Relaxed structures: Au4H4SeS3

Biaxial strain was applied to Au4H4SeS3 in the (100) plane. Positive strain is tensile. Indices refer to the conventional cell of the ordered crystal (Cm). The atoms and the rest of the lattice relaxed, so that the only stress is the imposed one.

Au4H4SeS3 (Cm), relaxed in r2SCAN+D3(BJ):
{"group": "Cm", "cell": {"a": 11.907, "b": 7.031, "c": 6.206, "beta": 120.94}, "sites": [["Au", "4b", 0.2504, 0.2504, 0.9978], ["Au", "4b", 0.2533, 0.255, 0.5003], ["H", "2a", 0.0494, 0, 0.5109], ["H", "2a", 0.0551, 0.5, 0.9933], ["H", "2a", 0.4438, 0, 0.3824], ["H", "2a", 0.4461, 0.5, 0.8893], ["S", "2a", 0.1033, 0.5, 0.8373], ["S", "2a", 0.397, 0, 0.1318], ["S", "2a", 0.403, 0.5, 0.64], ["Se", "2a", 0.0949, 0, 0.3286]]}

Au4H4SeS3 (Cm), relaxed in r2SCAN+D3(BJ)-ATM:
{"group": "Cm", "cell": {"a": 12.015, "b": 7.035, "c": 6.223, "beta": 120.74}, "sites": [["Au", "4b", 0.2505, 0.2503, 0.998], ["Au", "4b", 0.2532, 0.255, 0.5003], ["H", "2a", 0.0518, 0, 0.5125], ["H", "2a", 0.0576, 0.5, 0.9956], ["H", "2a", 0.4415, 0, 0.3798], ["H", "2a", 0.4436, 0.5, 0.8866], ["S", "2a", 0.1049, 0.5, 0.8392], ["S", "2a", 0.3955, 0, 0.1305], ["S", "2a", 0.4015, 0.5, 0.6388], ["Se", "2a", 0.0963, 0, 0.3299]]}

Au4H4SeS3 (Cm), -0.8% biaxial strain in the (100) plane, relaxed in r2SCAN+D3(BJ):
{"group": "Cm", "cell": {"a": 12.018, "b": 6.967, "c": 6.156, "beta": 120.34}, "sites": [["Au", "4b", 0.2505, 0.2504, 0.9972], ["Au", "4b", 0.2532, 0.2549, 0.4998], ["H", "2a", 0.0507, 0, 0.5132], ["H", "2a", 0.0565, 0.5, 0.9958], ["H", "2a", 0.4425, 0, 0.3823], ["H", "2a", 0.4446, 0.5, 0.8891], ["S", "2a", 0.1036, 0.5, 0.8368], ["S", "2a", 0.3968, 0, 0.1309], ["S", "2a", 0.4026, 0.5, 0.6391], ["Se", "2a", 0.0953, 0, 0.3283]]}

Au4H4SeS3 (Cm), -0.8% biaxial strain in the (100) plane, relaxed in rVV10:
{"group": "Cm", "cell": {"a": 11.871, "b": 7.241, "c": 6.315, "beta": 121.71}, "sites": [["Au", "4b", 0.2505, 0.2503, 0.9983], ["Au", "4b", 0.2534, 0.2549, 0.5002], ["H", "2a", 0.0491, 0, 0.5118], ["H", "2a", 0.053, 0.5, 0.9897], ["H", "2a", 0.4461, 0, 0.3832], ["H", "2a", 0.4464, 0.5, 0.8899], ["S", "2a", 0.1015, 0.5, 0.8352], ["S", "2a", 0.399, 0, 0.1335], ["S", "2a", 0.4051, 0.5, 0.6428], ["Se", "2a", 0.0923, 0, 0.3265]]}

Au4H4SeS3 (Cm), -0.8% biaxial strain in the (100) plane, relaxed in r2SCAN+D3(BJ)-ATM:
{"group": "Cm", "cell": {"a": 12.123, "b": 6.978, "c": 6.173, "beta": 120.18}, "sites": [["Au", "4b", 0.2505, 0.2503, 0.9975], ["Au", "4b", 0.2531, 0.255, 0.4996], ["H", "2a", 0.0531, 0, 0.515], ["H", "2a", 0.0591, 0.5, 0.9984], ["H", "2a", 0.4402, 0, 0.3797], ["H", "2a", 0.442, 0.5, 0.8863], ["S", "2a", 0.1053, 0.5, 0.839], ["S", "2a", 0.3953, 0, 0.1296], ["S", "2a", 0.4009, 0.5, 0.6376], ["Se", "2a", 0.0967, 0, 0.3297]]}

Au4H4SeS3 (Cm), -1.6% biaxial strain in the (100) plane, relaxed in r2SCAN+D3(BJ):
{"group": "Cm", "cell": {"a": 12.126, "b": 6.911, "c": 6.106, "beta": 119.79}, "sites": [["Au", "4b", 0.2506, 0.2504, 0.9969], ["Au", "4b", 0.2531, 0.2549, 0.4991], ["H", "2a", 0.0521, 0, 0.5158], ["H", "2a", 0.058, 0.5, 0.9985], ["H", "2a", 0.4413, 0, 0.3822], ["H", "2a", 0.4429, 0.5, 0.8887], ["S", "2a", 0.1041, 0.5, 0.8367], ["S", "2a", 0.3965, 0, 0.1299], ["S", "2a", 0.402, 0.5, 0.6379], ["Se", "2a", 0.0958, 0, 0.328]]}

Au4H4SeS3 (Cm), -1.6% biaxial strain in the (100) plane, relaxed in rVV10:
{"group": "Cm", "cell": {"a": 11.971, "b": 7.183, "c": 6.264, "beta": 121.14}, "sites": [["Au", "4b", 0.2505, 0.2503, 0.9979], ["Au", "4b", 0.2533, 0.2549, 0.4998], ["H", "2a", 0.0501, 0, 0.514], ["H", "2a", 0.0542, 0.5, 0.9919], ["H", "2a", 0.445, 0, 0.3832], ["H", "2a", 0.4451, 0.5, 0.8898], ["S", "2a", 0.1018, 0.5, 0.8348], ["S", "2a", 0.3987, 0, 0.1326], ["S", "2a", 0.4045, 0.5, 0.6417], ["Se", "2a", 0.0927, 0, 0.3263]]}

Au4H4SeS3 (Cm), -1.6% biaxial strain in the (100) plane, relaxed in r2SCAN+D3(BJ)-ATM:
{"group": "Cm", "cell": {"a": 12.235, "b": 6.922, "c": 6.123, "beta": 119.62}, "sites": [["Au", "4b", 0.2506, 0.2503, 0.997], ["Au", "4b", 0.253, 0.2549, 0.4989], ["H", "2a", 0.0547, 0, 0.5179], ["H", "2a", 0.0608, 0.5, 0.0012], ["H", "2a", 0.4388, 0, 0.3795], ["H", "2a", 0.4403, 0.5, 0.886], ["S", "2a", 0.1058, 0.5, 0.8387], ["S", "2a", 0.395, 0, 0.1285], ["S", "2a", 0.4003, 0.5, 0.6365], ["Se", "2a", 0.0972, 0, 0.3295]]}

Au4H4SeS3 (Cm), -2.4% biaxial strain in the (100) plane, relaxed in r2SCAN+D3(BJ):
{"group": "Cm", "cell": {"a": 12.239, "b": 6.854, "c": 6.057, "beta": 119.25}, "sites": [["Au", "4b", 0.2506, 0.2504, 0.9963], ["Au", "4b", 0.253, 0.2548, 0.4984], ["H", "2a", 0.0537, 0, 0.5187], ["H", "2a", 0.0596, 0.5, 0.0014], ["H", "2a", 0.4399, 0, 0.382], ["H", "2a", 0.4412, 0.5, 0.8884], ["S", "2a", 0.1045, 0.5, 0.8365], ["S", "2a", 0.3962, 0, 0.1288], ["S", "2a", 0.4014, 0.5, 0.6366], ["Se", "2a", 0.0962, 0, 0.3278]]}

Au4H4SeS3 (Cm), -2.4% biaxial strain in the (100) plane, relaxed in rVV10:
{"group": "Cm", "cell": {"a": 12.076, "b": 7.125, "c": 6.213, "beta": 120.56}, "sites": [["Au", "4b", 0.2506, 0.2503, 0.9974], ["Au", "4b", 0.2532, 0.2549, 0.4993], ["H", "2a", 0.0512, 0, 0.5162], ["H", "2a", 0.0555, 0.5, 0.9943], ["H", "2a", 0.4438, 0.5, 0.8897], ["H", "2a", 0.4439, 0, 0.3832], ["S", "2a", 0.1022, 0.5, 0.8345], ["S", "2a", 0.3985, 0, 0.1316], ["S", "2a", 0.404, 0.5, 0.6406], ["Se", "2a", 0.0932, 0, 0.326]]}

Au4H4SeS3 (Cm), -2.4% biaxial strain in the (100) plane, relaxed in r2SCAN+D3(BJ)-ATM:
{"group": "Cm", "cell": {"a": 12.351, "b": 6.866, "c": 6.074, "beta": 119.07}, "sites": [["Au", "4b", 0.2507, 0.2503, 0.9964], ["Au", "4b", 0.2529, 0.2549, 0.4982], ["H", "2a", 0.0564, 0, 0.5209], ["H", "2a", 0.0624, 0.5, 0.0041], ["H", "2a", 0.4373, 0, 0.3793], ["H", "2a", 0.4385, 0.5, 0.8856], ["S", "2a", 0.1062, 0.5, 0.8385], ["S", "2a", 0.3946, 0, 0.1274], ["S", "2a", 0.3997, 0.5, 0.6352], ["Se", "2a", 0.0977, 0, 0.3293]]}

Au4H4SeS3 (Cm), -2.4% biaxial strain in the (100) plane, other dimensions held, relaxed in r2SCAN+D3(BJ):
{"group": "Cm", "cell": {"a": 11.846, "b": 6.854, "c": 6.057, "beta": 120.29}, "sites": [["Au", "4b", 0.2503, 0.2505, 0.9962], ["Au", "4b", 0.2535, 0.2548, 0.4991], ["H", "2a", 0.0451, 0, 0.5112], ["H", "2a", 0.0504, 0.5, 0.9914], ["H", "2a", 0.4483, 0, 0.3899], ["H", "2a", 0.4506, 0.5, 0.8968], ["S", "2a", 0.0988, 0.5, 0.8305], ["S", "2a", 0.4011, 0, 0.1338], ["S", "2a", 0.4068, 0.5, 0.6418], ["Se", "2a", 0.0913, 0, 0.3237]]}

Au4H4SeS3 (Cm), -2.4% biaxial strain in the (100) plane, other dimensions held, relaxed in rVV10:
{"group": "Cm", "cell": {"a": 11.696, "b": 7.125, "c": 6.213, "beta": 121.67}, "sites": [["Au", "4b", 0.2502, 0.2504, 0.9961], ["Au", "4b", 0.2536, 0.2548, 0.4984], ["H", "2a", 0.0462, 0, 0.5137], ["H", "2a", 0.0477, 0.5, 0.9863], ["H", "2a", 0.45, 0.5, 0.8969], ["H", "2a", 0.4509, 0, 0.3902], ["S", "2a", 0.0965, 0.5, 0.8283], ["S", "2a", 0.4034, 0, 0.1364], ["S", "2a", 0.4095, 0.5, 0.6465], ["Se", "2a", 0.0882, 0, 0.3222]]}

Au4H4SeS3 (Cm), -2.4% biaxial strain in the (100) plane, other dimensions held, relaxed in r2SCAN+D3(BJ)-ATM:
{"group": "Cm", "cell": {"a": 11.943, "b": 6.866, "c": 6.074, "beta": 120.12}, "sites": [["Au", "4b", 0.2504, 0.2504, 0.9964], ["Au", "4b", 0.2534, 0.2548, 0.4991], ["H", "2a", 0.0474, 0, 0.5126], ["H", "2a", 0.0528, 0.5, 0.9937], ["H", "2a", 0.446, 0, 0.3874], ["H", "2a", 0.4481, 0.5, 0.8941], ["S", "2a", 0.1004, 0.5, 0.8324], ["S", "2a", 0.3997, 0, 0.1326], ["S", "2a", 0.4054, 0.5, 0.6406], ["Se", "2a", 0.0927, 0, 0.325]]}
